Relaxed structures: RhCo2

Films of RhCo2 with (11-20) faces were cut to different thicknesses. Each has the bulk's composition, and bare surfaces. Indices refer to the conventional cell of the ordered crystal (P-3m1). On the cubic axes of the simpler crystal in which Co and Rh aren't told apart, (11-20) is of the type {110}. The in-plane lattice was held at the bulk's, and all atoms relaxed.

The (11-20) surface of RhCo2 (P-3m1), 3.9 Å film, spin-polarized, relaxed in PBE (VASP):
9
Lattice="6.2456 0 0 0 4.5148 0 0 0 15.6066" pbc="T T F"
Rh 0 2.257 6.52
Co 4.091 0.758 6.679
Co 2.155 3.757 6.679
Rh 0 0 7.803
Co 2.109 1.506 7.803
Co 4.137 3.009 7.803
Co 4.091 0.758 8.927
Co 2.155 3.757 8.927
Rh 0 2.257 9.086

The (11-20) surface of RhCo2 (P-3m1), 5.2 Å film, spin-polarized, relaxed in PBE (VASP):
12
Lattice="6.2456 0 0 0 4.5148 0 0 0 16.9099" pbc="T T F"
Rh 0 2.257 6.477
Co 4.108 0.739 6.753
Co 2.138 3.776 6.753
Rh 0 0 7.765
Co 2.118 1.528 7.759
Co 4.128 2.987 7.759
Rh 0 2.257 9.145
Co 4.128 0.729 9.151
Co 2.118 3.785 9.151
Co 2.138 1.518 10.156
Co 4.108 2.997 10.156
Rh 0 0 10.432

The (11-20) surface of RhCo2 (P-3m1), 6.5 Å film, spin-polarized, relaxed in PBE (VASP):
15
Lattice="6.2456 0 0 0 4.5148 0 0 0 18.2132" pbc="T T F"
Rh 0 2.257 6.515
Co 4.095 0.754 6.738
Co 2.151 3.761 6.738
Rh 0 0 7.73
Co 2.126 1.506 7.814
Co 4.119 3.009 7.814
Co 4.094 0.76 9.107
Rh 0 2.257 9.107
Co 2.151 3.754 9.107
Co 2.126 1.506 10.399
Co 4.119 3.009 10.399
Rh 0 0 10.483
Co 4.095 0.754 11.476
Co 2.151 3.761 11.476
Rh 0 2.257 11.698
